Relaxed structures: MgNbZn2

One point defect at a time was put into MgNbZn2: Zn vacancy; Mg-on-Nb antisite. The perfect cell has 32 atoms. Its lattice was held, and the atoms relaxed.

MgNbZn2 (P4/mmm), relaxed in optPBE-vdW (VASP):
{"group": "P4/mmm", "cell": {"a": 2.969, "c": 7.57}, "sites": [["Mg", "1a", 0, 0, 0], ["Nb", "1b", 0, 0, 0.5], ["Zn", "2h", 0.5, 0.5, 0.2492]]}

A neutral Zn vacancy in MgNbZn2 (P4/mmm), 32-atom cell, relaxed in r2SCAN (VASP):
{"group": "I4mm", "cell": {"a": 8.336, "c": 14.894}, "sites": [["Mg", "8d", 0, 0.2443, 0.007], ["Mg", "8d", 0, 0.2513, 0.4972], ["Nb", "8d", 0, 0.2473, 0.7495], ["Nb", "8d", 0, 0.2483, 0.2475], ["Zn", "2a", 0, 0, 0.3724], ["Zn", "2a", 0, 0, 0.6216], ["Zn", "2a", 0, 0, 0.8804], ["Zn", "4b", 0, 0.5, 0.1242], ["Zn", "4b", 0, 0.5, 0.3749], ["Zn", "8c", 0.2459, 0.2459, 0.6242], ["Zn", "8c", 0.248, 0.248, 0.8751]]}

A neutral Zn vacancy in MgNbZn2 (P4/mmm), 32-atom cell, relaxed in PBEsol (VASP):
{"group": "I4mm", "cell": {"a": 8.262, "c": 14.96}, "sites": [["Mg", "8d", 0, 0.2444, 0.0074], ["Mg", "8d", 0, 0.2516, 0.4971], ["Nb", "8d", 0, 0.2474, 0.7497], ["Nb", "8d", 0, 0.2477, 0.2472], ["Zn", "2a", 0, 0, 0.3714], ["Zn", "2a", 0, 0, 0.623], ["Zn", "2a", 0, 0, 0.8797], ["Zn", "4b", 0, 0.5, 0.1258], ["Zn", "4b", 0, 0.5, 0.3733], ["Zn", "8c", 0.2453, 0.2453, 0.6253], ["Zn", "8c", 0.2486, 0.2486, 0.8738]]}

A neutral Zn vacancy in MgNbZn2 (P4/mmm), 32-atom cell, relaxed in optPBE-vdW (VASP):
{"group": "I4mm", "cell": {"a": 8.399, "c": 15.14}, "sites": [["Mg", "8d", 0, 0.2441, 0.0071], ["Mg", "8d", 0, 0.2515, 0.4974], ["Nb", "8d", 0, 0.2469, 0.7494], ["Nb", "8d", 0, 0.2478, 0.2474], ["Zn", "2a", 0, 0, 0.3723], ["Zn", "2a", 0, 0, 0.622], ["Zn", "2a", 0, 0, 0.8805], ["Zn", "4b", 0, 0.5, 0.1251], ["Zn", "4b", 0, 0.5, 0.374], ["Zn", "8c", 0.2473, 0.2473, 0.6246], ["Zn", "8c", 0.2486, 0.2486, 0.8744]]}

A neutral Mg-on-Nb antisite in MgNbZn2 (P4/mmm), 32-atom cell, relaxed in r2SCAN (VASP):
{"group": "I4/mmm", "cell": {"a": 8.336, "c": 14.894}, "sites": [["Mg", "2a", 0, 0, 0], ["Mg", "4d", 0, 0.5, 0.25], ["Mg", "4e", 0, 0, 0.2516], ["Mg", "8f", 0.25, 0.25, 0.25], ["Nb", "2b", 0, 0, 0.5], ["Nb", "4c", 0, 0.5, 0], ["Nb", "8h", 0.2479, 0.2479, 0.5], ["Zn", "16n", 0, 0.2489, 0.1247], ["Zn", "16n", 0, 0.2503, 0.3737]]}

A neutral Mg-on-Nb antisite in MgNbZn2 (P4/mmm), 32-atom cell, relaxed in PBEsol (VASP):
{"group": "I4/mmm", "cell": {"a": 8.262, "c": 14.96}, "sites": [["Mg", "2a", 0, 0, 0], ["Mg", "4d", 0, 0.5, 0.25], ["Mg", "4e", 0, 0, 0.2505], ["Mg", "8f", 0.25, 0.25, 0.25], ["Nb", "2b", 0, 0, 0.5], ["Nb", "4c", 0, 0.5, 0], ["Nb", "8h", 0.2475, 0.2475, 0.5], ["Zn", "16n", 0, 0.2495, 0.1235], ["Zn", "16n", 0, 0.2496, 0.3746]]}

A neutral Mg-on-Nb antisite in MgNbZn2 (P4/mmm), 32-atom cell, relaxed in optPBE-vdW (VASP):
{"group": "I4/mmm", "cell": {"a": 8.399, "c": 15.14}, "sites": [["Mg", "2a", 0, 0, 0], ["Mg", "4d", 0, 0.5, 0.25], ["Mg", "4e", 0, 0, 0.2507], ["Mg", "8f", 0.25, 0.25, 0.25], ["Nb", "2b", 0, 0, 0.5], ["Nb", "4c", 0, 0.5, 0], ["Nb", "8h", 0.2474, 0.2474, 0.5], ["Zn", "16n", 0, 0.2493, 0.124], ["Zn", "16n", 0, 0.2498, 0.3738]]}
